Relaxed structures: Y5Sc4In4

Films of Y5Sc4In4 with (101) faces were cut to different thicknesses. Each has the bulk's composition, and bare surfaces. Indices refer to the conventional cell of the ordered crystal (I4/m). The in-plane lattice was held at the bulk's, and all atoms relaxed.

Y5Sc4In4 (I4/m), relaxed in PBEsol:
{"group": "I4/m", "cell": {"a": 11.978, "c": 4.747}, "sites": [["In", "8h", 0.0838, 0.2458, 0], ["Sc", "8h", 0.0865, 0.4023, 0.5], ["Y", "2a", 0, 0, 0], ["Y", "8h", 0.1095, 0.8064, 0.5]]}

Y5Sc4In4 (I4/m), relaxed in r2SCAN+D3(BJ):
{"group": "I4/m", "cell": {"a": 12.156, "c": 4.739}, "sites": [["In", "8h", 0.0778, 0.2476, 0], ["Sc", "8h", 0.0812, 0.4006, 0.5], ["Y", "2a", 0, 0, 0], ["Y", "8h", 0.1142, 0.8062, 0.5]]}

The (101) surface of Y5Sc4In4 (I4/m), 4.4 Å film, relaxed in r2SCAN:
13
Lattice="8.9831 0.0126 0 -0.6412 8.9602 0 0 0 16.6494" pbc="T T F"
Y 6.011 7.244 6.303
Sc 4.041 4.004 6.734
Y 1.789 7.977 6.843
In 1.778 1.962 8.082
In 6.62 4.397 8.112
Sc 1.464 4.948 8.068
Y 7.677 1.227 8.325
In 8.093 7.017 8.538
In 4.593 0.479 8.567
Sc 4.266 6.453 8.581
Y 3.941 3.424 9.807
Sc 1.689 7.397 9.915
Y -0.281 4.157 10.347

The (101) surface of Y5Sc4In4 (I4/m), 4.4 Å film, relaxed in PBEsol:
13
Lattice="8.796 -0.0001 0 -0.6403 8.7726 0 0 0 16.6494" pbc="T T F"
Y 5.83 7.126 6.31
Sc 3.97 3.8 6.787
Y 1.698 7.8 6.819
In 6.522 4.284 8.086
Sc 1.414 4.837 8.075
In 1.736 1.884 8.174
Y 7.516 1.19 8.325
In 4.499 0.497 8.475
Sc 4.18 6.316 8.574
In 7.869 6.869 8.563
Y 3.897 3.354 9.831
Sc 1.625 7.354 9.863
Y -0.235 4.028 10.339

The (101) surface of Y5Sc4In4 (I4/m), 4.4 Å film, relaxed in r2SCAN+D3(BJ):
13
Lattice="8.9164 0.0098 0 -0.6392 8.8935 0 0 0 16.6494" pbc="T T F"
Y 5.976 7.179 6.278
Sc 4.012 3.893 6.764
Y 1.741 7.914 6.812
In 1.767 1.928 8.134
In 6.592 4.357 8.095
Sc 1.444 4.906 8.088
Y 7.62 1.215 8.325
In 4.556 0.492 8.515
Sc 4.24 6.408 8.561
In 8.009 6.967 8.554
Y 3.943 3.4 9.838
Sc 1.672 7.421 9.885
Y -0.292 4.135 10.372

The (101) surface of Y5Sc4In4 (I4/m), 8.8 Å film, relaxed in r2SCAN:
26
Lattice="8.9831 0.0126 0 -0.6412 8.9602 0 0 0 21.0621" pbc="T T F"
Sc 4.271 2.312 6.757
In 6.333 4.21 7.277
Y 6.877 7.177 7.267
Y 1.268 8.607 7.477
Sc 0.374 5.203 7.622
Y 7.713 1.584 7.97
In 4.36 8.728 8.031
In 1.809 2.746 8.332
Sc 3.821 5.485 8.287
In -0.169 7.181 9.837
Y 4.476 2.354 10.039
Y 7.387 4.379 10.268
Sc 2.747 7.783 10.461
Sc 1.677 4.832 10.601
Y 6.02 8.249 10.794
Y 0.59 1.301 11.023
In 4.593 5.434 11.225
In 3.257 0.909 12.73
Sc 0.604 7.13 12.776
In 0.064 3.887 13.031
Y 6.335 2.084 13.092
Sc 4.05 7.412 13.44
Y 3.156 4.008 13.585
Y 6.53 5.451 13.795
In 7.074 8.417 13.785
Sc 0.794 1.343 14.305

The (101) surface of Y5Sc4In4 (I4/m), 8.8 Å film, relaxed in PBEsol:
26
Lattice="8.796 -0.0001 0 -0.6403 8.7726 0 0 0 21.0621" pbc="T T F"
Sc 4.09 2.242 6.755
In 6.163 4.071 7.329
Y 6.685 6.991 7.343
Y 1.199 8.375 7.456
Sc 0.332 5.068 7.644
Y 7.557 1.492 8.014
In 4.223 8.539 8.044
Sc 3.67 5.375 8.281
In 1.72 2.641 8.389
In -0.184 7.024 9.854
Y 4.394 2.324 10.006
Y 7.252 4.231 10.256
Sc 2.673 7.646 10.454
Sc 1.642 4.697 10.608
Y 5.858 8.113 10.806
Y 0.56 1.247 11.056
In 4.498 5.32 11.208
In 3.235 0.93 12.673
Sc 0.644 6.969 12.781
Y 6.193 2.079 13.048
In 0.091 3.805 13.018
Sc 3.983 7.276 13.418
Y 3.115 3.969 13.606
Y 6.425 5.353 13.719
In 6.947 8.273 13.733
Sc 0.865 1.329 14.307

The (101) surface of Y5Sc4In4 (I4/m), 8.8 Å film, relaxed in r2SCAN+D3(BJ):
26
Lattice="8.9164 0.0098 0 -0.6392 8.8935 0 0 0 21.0621" pbc="T T F"
Sc 4.274 2.282 6.756
Y 6.863 7.128 7.169
In 6.329 4.172 7.265
Y 1.301 8.532 7.414
Sc 0.418 5.163 7.637
Y 7.708 1.56 7.978
In 4.365 8.633 8.035
Sc 3.849 5.43 8.331
In 1.833 2.703 8.35
In -0.17 7.178 9.783
Y 4.473 2.314 10.035
Y 7.329 4.377 10.265
Sc 2.718 7.726 10.446
Sc 1.669 4.793 10.616
Y 5.975 8.152 10.797
Y 0.554 1.312 11.028
In 4.557 5.341 11.28
In 3.194 0.923 12.712
Sc 0.538 7.089 12.731
In 0.022 3.886 13.027
Y 6.235 2.076 13.084
Sc 3.969 7.356 13.425
Y 3.086 3.988 13.648
In 6.975 8.357 13.797
Y 6.441 5.402 13.893
Sc 0.752 1.344 14.306

The (101) surface of Y5Sc4In4 (I4/m), 13.2 Å film, relaxed in r2SCAN:
39
Lattice="8.9831 0.0126 0 -0.6412 8.9602 0 0 0 25.4748" pbc="T T F"
Sc 4.373 2.368 6.737
Y 6.899 7.181 6.887
Y 1.294 8.857 7.146
In 6.48 4.214 7.227
Sc 0.745 5.594 7.913
In 4.385 8.65 7.949
Y 7.808 1.569 8.142
In 1.842 2.809 8.374
Sc 4.086 5.485 8.517
In -0.497 7.772 9.47
Y 4.596 2.315 9.893
Sc 2.424 7.712 10.108
Y 7.535 4.63 10.151
Sc 1.94 4.736 10.784
Y 5.771 8.169 11.024
Y 0.65 1.436 11.351
In 4.804 5.086 11.56
Sc 0.126 7.052 12.293
In 3.66 0.704 12.399
Y 6.371 2.441 12.737
In 0.1 4.165 13.076
Sc 2.992 6.777 13.182
In 7.297 8.755 13.914
Y 3.109 3.433 14.124
Y 6.33 5.673 14.45
Sc 1.82 0.133 14.69
Y 5.207 0.251 15.323
Sc 0.694 6.117 15.367
Y 8.147 2.567 15.582
In 3.615 6.058 16.005
Sc 8.015 8.357 16.958
In 1.918 2.06 17.1
Y 4.935 3.313 17.333
In 7.716 5.191 17.525
Sc 2.373 8.235 17.562
In 6.262 0.668 18.248
Y 1.824 4.972 18.329
Y 5.202 6.661 18.587
Sc 8.369 2.514 18.738

The (101) surface of Y5Sc4In4 (I4/m), 13.2 Å film, relaxed in PBEsol:
39
Lattice="8.796 -0.0001 0 -0.6403 8.7726 0 0 0 25.4748" pbc="T T F"
Sc 4.187 2.331 6.795
Y 6.775 6.972 6.876
Y 1.25 8.622 7.126
In 6.389 4.058 7.24
Sc 0.821 5.434 7.933
In 4.277 8.438 7.953
Y 7.637 1.427 8.152
In 1.757 2.657 8.493
Sc 4.079 5.395 8.586
In -0.518 7.548 9.462
Y 4.568 2.268 9.892
Y 7.479 4.431 10.129
Sc 2.34 7.576 10.118
Sc 1.978 4.596 10.835
Y 5.627 7.993 11.004
Y 0.597 1.355 11.341
In 4.796 4.992 11.589
Sc 0.066 6.842 12.299
In 3.544 0.75 12.378
Y 6.235 2.381 12.737
In 0.131 4.011 13.097
Sc 2.968 6.693 13.176
In 7.034 8.542 13.885
Y 3.077 3.406 14.134
Y 6.203 5.541 14.471
Sc 1.697 0.165 14.64
Y 4.991 0.331 15.345
Sc 0.694 5.958 15.356
Y 7.902 2.493 15.582
In 3.552 5.986 16.012
Sc 7.751 8.139 16.888
In 1.918 2.104 16.981
Y 4.833 3.334 17.323
In 7.553 5.096 17.521
Sc 2.213 8.1 17.541
In 6.081 0.704 18.235
Y 1.784 4.912 18.348
Y 5.055 6.562 18.598
Sc 8.283 2.43 18.68

The (101) surface of Y5Sc4In4 (I4/m), 13.2 Å film, relaxed in r2SCAN+D3(BJ):
39
Lattice="8.9164 0.0098 0 -0.6392 8.8935 0 0 0 25.4748" pbc="T T F"
Sc 4.34 2.349 6.745
Y 6.863 7.122 6.863
Y 1.292 8.766 7.133
In 6.457 4.173 7.229
Sc 0.747 5.525 7.902
In 4.362 8.575 7.96
Y 7.764 1.537 8.15
In 1.834 2.765 8.397
Sc 4.075 5.449 8.528
In -0.497 7.693 9.468
Y 4.581 2.291 9.897
Sc 2.406 7.656 10.112
Y 7.495 4.576 10.155
Sc 1.938 4.689 10.791
Y 5.727 8.104 11.029
Y 0.639 1.417 11.35
In 4.781 5.05 11.566
Sc 0.117 6.993 12.291
In 3.622 0.707 12.395
Y 6.323 2.421 12.737
In 0.108 4.125 13.079
Sc 2.973 6.732 13.183
In 7.226 8.684 13.908
Y 3.091 3.415 14.125
Y 6.28 5.631 14.445
Sc 1.792 0.142 14.684
Y 5.152 0.265 15.32
Sc 0.685 6.069 15.362
Y 8.066 2.551 15.578
In 3.587 6.032 16.007
Sc 7.933 8.286 16.947
In 1.896 2.067 17.078
Y 4.883 3.305 17.324
In 7.645 5.16 17.515
Sc 2.344 8.2 17.573
In 6.189 0.669 18.246
Y 1.799 4.959 18.342
Y 5.144 6.613 18.612
Sc 8.306 2.492 18.729
